Relaxed structures: ScCo

In ScCo, one Sc atom in 16 was replaced by Ti, Hf or W. All runs used one cell of 32 atoms, in which the atoms and the lattice relaxed.

ScCo (Pm-3m), spin-polarized, relaxed in r2SCAN:
{"group": "Pm-3m", "cell": {"a": 3.132}, "sites": [["Co", "1b", 0.5, 0.5, 0.5], ["Sc", "1a", 0, 0, 0]]}

ScCo (Pm-3m), spin-polarized, relaxed in r2SCAN+rVV10:
{"group": "Pm-3m", "cell": {"a": 3.12}, "sites": [["Co", "1b", 0.5, 0.5, 0.5], ["Sc", "1a", 0, 0, 0]]}

Ti substituting for Sc in ScCo (Pm-3m), 1 in 16, spin-polarized, relaxed in r2SCAN (doubtful):
{"group": "Fm-3m", "cell": {"a": 12.495}, "sites": [["Co", "32f", 0.1214, 0.1214, 0.1214], ["Co", "32f", 0.1251, 0.1251, 0.3749], ["Sc", "4b", 0, 0, 0.5], ["Sc", "8c", 0.25, 0.25, 0.25], ["Sc", "24d", 0, 0.25, 0.25], ["Sc", "24e", 0, 0, 0.2495], ["Ti", "4a", 0, 0, 0]]}

Ti substituting for Sc in ScCo (Pm-3m), 1 in 16, spin-polarized, relaxed in PBEsol:
{"group": "Fm-3m", "cell": {"a": 12.263}, "sites": [["Co", "32f", 0.1211, 0.1211, 0.1211], ["Co", "32f", 0.1252, 0.1252, 0.3748], ["Sc", "4b", 0, 0, 0.5], ["Sc", "8c", 0.25, 0.25, 0.25], ["Sc", "24d", 0, 0.25, 0.25], ["Sc", "24e", 0, 0, 0.2494], ["Ti", "4a", 0, 0, 0]]}

Ti substituting for Sc in ScCo (Pm-3m), 1 in 16, spin-polarized, relaxed in r2SCAN+rVV10 (doubtful):
{"group": "Fm-3m", "cell": {"a": 12.449}, "sites": [["Co", "32f", 0.1214, 0.1214, 0.1214], ["Co", "32f", 0.1251, 0.1251, 0.3749], ["Sc", "4b", 0, 0, 0.5], ["Sc", "8c", 0.25, 0.25, 0.25], ["Sc", "24d", 0, 0.25, 0.25], ["Sc", "24e", 0, 0, 0.2496], ["Ti", "4a", 0, 0, 0]]}

Hf substituting for Sc in ScCo (Pm-3m), 1 in 16, spin-polarized, relaxed in r2SCAN:
{"group": "Fm-3m", "cell": {"a": 12.538}, "sites": [["Co", "32f", 0.1236, 0.1236, 0.1236], ["Co", "32f", 0.1252, 0.1252, 0.3748], ["Hf", "4a", 0, 0, 0], ["Sc", "4b", 0, 0, 0.5], ["Sc", "8c", 0.25, 0.25, 0.25], ["Sc", "24d", 0, 0.25, 0.25], ["Sc", "24e", 0, 0, 0.2511]]}

Hf substituting for Sc in ScCo (Pm-3m), 1 in 16, spin-polarized, relaxed in PBEsol:
{"group": "Fm-3m", "cell": {"a": 12.309}, "sites": [["Co", "32f", 0.1237, 0.1237, 0.1237], ["Co", "32f", 0.1253, 0.1253, 0.3747], ["Hf", "4a", 0, 0, 0], ["Sc", "4b", 0, 0, 0.5], ["Sc", "8c", 0.25, 0.25, 0.25], ["Sc", "24d", 0, 0.25, 0.25], ["Sc", "24e", 0, 0, 0.2514]]}

Hf substituting for Sc in ScCo (Pm-3m), 1 in 16, spin-polarized, relaxed in r2SCAN+rVV10:
{"group": "Fm-3m", "cell": {"a": 12.491}, "sites": [["Co", "32f", 0.1237, 0.1237, 0.1237], ["Co", "32f", 0.1252, 0.1252, 0.3748], ["Hf", "4a", 0, 0, 0], ["Sc", "4b", 0, 0, 0.5], ["Sc", "8c", 0.25, 0.25, 0.25], ["Sc", "24d", 0, 0.25, 0.25], ["Sc", "24e", 0, 0, 0.2511]]}

W substituting for Sc in ScCo (Pm-3m), 1 in 16, spin-polarized, relaxed in r2SCAN:
{"group": "Fm-3m", "cell": {"a": 12.517}, "sites": [["Co", "32f", 0.1186, 0.1186, 0.1186], ["Co", "32f", 0.1254, 0.1254, 0.3746], ["Sc", "4b", 0, 0, 0.5], ["Sc", "8c", 0.25, 0.25, 0.25], ["Sc", "24d", 0, 0.25, 0.25], ["Sc", "24e", 0, 0, 0.2507], ["W", "4a", 0, 0, 0]]}

W substituting for Sc in ScCo (Pm-3m), 1 in 16, spin-polarized, relaxed in PBEsol (doubtful):
{"group": "Fm-3m", "cell": {"a": 12.279}, "sites": [["Co", "32f", 0.1186, 0.1186, 0.1186], ["Co", "32f", 0.1257, 0.1257, 0.3743], ["Sc", "4b", 0, 0, 0.5], ["Sc", "8c", 0.25, 0.25, 0.25], ["Sc", "24d", 0, 0.25, 0.25], ["Sc", "24e", 0, 0, 0.2511], ["W", "4a", 0, 0, 0]]}

W substituting for Sc in ScCo (Pm-3m), 1 in 16, spin-polarized, relaxed in r2SCAN+rVV10:
{"group": "Fm-3m", "cell": {"a": 12.47}, "sites": [["Co", "32f", 0.1188, 0.1188, 0.1188], ["Co", "32f", 0.1254, 0.1254, 0.3746], ["Sc", "4b", 0, 0, 0.5], ["Sc", "8c", 0.25, 0.25, 0.25], ["Sc", "24d", 0, 0.25, 0.25], ["Sc", "24e", 0, 0, 0.2508], ["W", "4a", 0, 0, 0]]}
